Relaxed structures: MgIrZn2

In MgIrZn2, one Ir atom in 9 was replaced by Ru, Rh or Pt. All runs used one cell of 36 atoms, in which the atoms and the lattice relaxed.

MgIrZn2 (I4/mmm), relaxed in HSE06:
{"group": "I4/mmm", "cell": {"a": 3.808, "c": 8.0}, "sites": [["Ir", "2b", 0, 0, 0.5], ["Mg", "2a", 0, 0, 0], ["Zn", "4d", 0, 0.5, 0.25]]}

MgIrZn2 (I4/mmm), relaxed in HISS:
{"group": "I4/mmm", "cell": {"a": 3.783, "c": 8.005}, "sites": [["Ir", "2b", 0, 0, 0.5], ["Mg", "2a", 0, 0, 0], ["Zn", "4d", 0, 0.5, 0.25]]}

Ru substituting for Ir in MgIrZn2 (I4/mmm), 1 in 9, relaxed in r2SCAN:
{"group": "I4/mmm", "cell": {"a": 11.387, "c": 7.934}, "sites": [["Ir", "8h", 0.1668, 0.1668, 0], ["Ir", "8j", 0, 0.3307, 0.5], ["Mg", "2a", 0, 0, 0], ["Mg", "8h", 0.1671, 0.1671, 0.5], ["Mg", "8i", 0, 0.3344, 0], ["Ru", "2b", 0, 0, 0.5], ["Zn", "4d", 0, 0.5, 0.25], ["Zn", "16k", 0.1666, 0.3334, 0.25], ["Zn", "16n", 0, 0.166, 0.2495]]}

Ru substituting for Ir in MgIrZn2 (I4/mmm), 1 in 9, relaxed in PBEsol:
{"group": "I4/mmm", "cell": {"a": 11.381, "c": 7.868}, "sites": [["Ir", "8h", 0.1669, 0.1669, 0], ["Ir", "8j", 0, 0.3311, 0.5], ["Mg", "2a", 0, 0, 0], ["Mg", "8h", 0.1669, 0.1669, 0.5], ["Mg", "8i", 0, 0.3341, 0], ["Ru", "2b", 0, 0, 0.5], ["Zn", "4d", 0, 0.5, 0.25], ["Zn", "16k", 0.1666, 0.3334, 0.25], ["Zn", "16n", 0, 0.1659, 0.2496]]}

Ru substituting for Ir in MgIrZn2 (I4/mmm), 1 in 9, relaxed in HSE06:
{"group": "I4/mmm", "cell": {"a": 11.388, "c": 8.044}, "sites": [["Ir", "8h", 0.1663, 0.1663, 0], ["Ir", "8j", 0, 0.3293, 0.5], ["Mg", "2a", 0, 0, 0], ["Mg", "8h", 0.1676, 0.1676, 0.5], ["Mg", "8i", 0, 0.3351, 0], ["Ru", "2b", 0, 0, 0.5], ["Zn", "4d", 0, 0.5, 0.25], ["Zn", "16k", 0.1666, 0.3334, 0.25], ["Zn", "16n", 0, 0.1662, 0.2493]]}

Ru substituting for Ir in MgIrZn2 (I4/mmm), 1 in 9, relaxed in HISS:
{"group": "I4/mmm", "cell": {"a": 11.3, "c": 8.067}, "sites": [["Ir", "8h", 0.1659, 0.1659, 0], ["Ir", "8j", 0, 0.3279, 0.5], ["Mg", "2a", 0, 0, 0], ["Mg", "8h", 0.1679, 0.1679, 0.5], ["Mg", "8i", 0, 0.336, 0], ["Ru", "2b", 0, 0, 0.5], ["Zn", "4d", 0, 0.5, 0.25], ["Zn", "16k", 0.1666, 0.3334, 0.25], ["Zn", "16n", 0, 0.1667, 0.2489]]}

Rh substituting for Ir in MgIrZn2 (I4/mmm), 1 in 9, relaxed in r2SCAN:
{"group": "I4/mmm", "cell": {"a": 11.399, "c": 7.921}, "sites": [["Ir", "8h", 0.1669, 0.1669, 0], ["Ir", "8j", 0, 0.3325, 0.5], ["Mg", "2a", 0, 0, 0], ["Mg", "8h", 0.1662, 0.1662, 0.5], ["Mg", "8i", 0, 0.3338, 0], ["Rh", "2b", 0, 0, 0.5], ["Zn", "4d", 0, 0.5, 0.25], ["Zn", "16k", 0.1668, 0.3332, 0.25], ["Zn", "16n", 0, 0.1669, 0.2491]]}

Rh substituting for Ir in MgIrZn2 (I4/mmm), 1 in 9, relaxed in PBEsol:
{"group": "I4/mmm", "cell": {"a": 11.389, "c": 7.859}, "sites": [["Ir", "8h", 0.1669, 0.1669, 0], ["Ir", "8j", 0, 0.3326, 0.5], ["Mg", "2a", 0, 0, 0], ["Mg", "8h", 0.1661, 0.1661, 0.5], ["Mg", "8i", 0, 0.3338, 0], ["Rh", "2b", 0, 0, 0.5], ["Zn", "4d", 0, 0.5, 0.25], ["Zn", "16k", 0.1668, 0.3332, 0.25], ["Zn", "16n", 0, 0.1669, 0.2492]]}

Rh substituting for Ir in MgIrZn2 (I4/mmm), 1 in 9, relaxed in HSE06:
{"group": "I4/mmm", "cell": {"a": 11.406, "c": 8.026}, "sites": [["Ir", "8h", 0.1671, 0.1671, 0], ["Ir", "8j", 0, 0.3329, 0.5], ["Mg", "2a", 0, 0, 0], ["Mg", "8h", 0.166, 0.166, 0.5], ["Mg", "8i", 0, 0.3337, 0], ["Rh", "2b", 0, 0, 0.5], ["Zn", "4d", 0, 0.5, 0.25], ["Zn", "16k", 0.1668, 0.3332, 0.25], ["Zn", "16n", 0, 0.1672, 0.2489]]}

Rh substituting for Ir in MgIrZn2 (I4/mmm), 1 in 9, relaxed in HISS:
{"group": "I4/mmm", "cell": {"a": 11.32, "c": 8.045}, "sites": [["Ir", "8h", 0.1673, 0.1673, 0], ["Ir", "8j", 0, 0.3333, 0.5], ["Mg", "2a", 0, 0, 0], ["Mg", "8h", 0.1657, 0.1657, 0.5], ["Mg", "8i", 0, 0.3335, 0], ["Rh", "2b", 0, 0, 0.5], ["Zn", "4d", 0, 0.5, 0.25], ["Zn", "16k", 0.1668, 0.3332, 0.25], ["Zn", "16n", 0, 0.1673, 0.2487]]}

Pt substituting for Ir in MgIrZn2 (I4/mmm), 1 in 9, relaxed in r2SCAN:
{"group": "I4/mmm", "cell": {"a": 11.428, "c": 7.908}, "sites": [["Ir", "8h", 0.1663, 0.1663, 0], ["Ir", "8j", 0, 0.3339, 0.5], ["Mg", "2a", 0, 0, 0], ["Mg", "8h", 0.1672, 0.1672, 0.5], ["Mg", "8i", 0, 0.3338, 0], ["Pt", "2b", 0, 0, 0.5], ["Zn", "4d", 0, 0.5, 0.25], ["Zn", "16k", 0.1667, 0.3333, 0.25], ["Zn", "16n", 0, 0.1686, 0.2484]]}

Pt substituting for Ir in MgIrZn2 (I4/mmm), 1 in 9, relaxed in PBEsol:
{"group": "I4/mmm", "cell": {"a": 11.416, "c": 7.849}, "sites": [["Ir", "8h", 0.1663, 0.1663, 0], ["Ir", "8j", 0, 0.3338, 0.5], ["Mg", "2a", 0, 0, 0], ["Mg", "8h", 0.1672, 0.1672, 0.5], ["Mg", "8i", 0, 0.3338, 0], ["Pt", "2b", 0, 0, 0.5], ["Zn", "4d", 0, 0.5, 0.25], ["Zn", "16k", 0.1667, 0.3333, 0.25], ["Zn", "16n", 0, 0.1685, 0.2484]]}

Pt substituting for Ir in MgIrZn2 (I4/mmm), 1 in 9, relaxed in HSE06:
{"group": "I4/mmm", "cell": {"a": 11.439, "c": 8.011}, "sites": [["Ir", "8h", 0.1664, 0.1664, 0], ["Ir", "8j", 0, 0.334, 0.5], ["Mg", "2a", 0, 0, 0], ["Mg", "8h", 0.1674, 0.1674, 0.5], ["Mg", "8i", 0, 0.3338, 0], ["Pt", "2b", 0, 0, 0.5], ["Zn", "4d", 0, 0.5, 0.25], ["Zn", "16k", 0.1667, 0.3333, 0.25], ["Zn", "16n", 0, 0.1687, 0.248]]}

Pt substituting for Ir in MgIrZn2 (I4/mmm), 1 in 9, relaxed in HISS:
{"group": "I4/mmm", "cell": {"a": 11.361, "c": 8.02}, "sites": [["Ir", "8h", 0.1664, 0.1664, 0], ["Ir", "8j", 0, 0.3343, 0.5], ["Mg", "2a", 0, 0, 0], ["Mg", "8h", 0.1674, 0.1674, 0.5], ["Mg", "8i", 0, 0.3336, 0], ["Pt", "2b", 0, 0, 0.5], ["Zn", "4d", 0, 0.5, 0.25], ["Zn", "16k", 0.1667, 0.3333, 0.25], ["Zn", "16n", 0, 0.1687, 0.248]]}
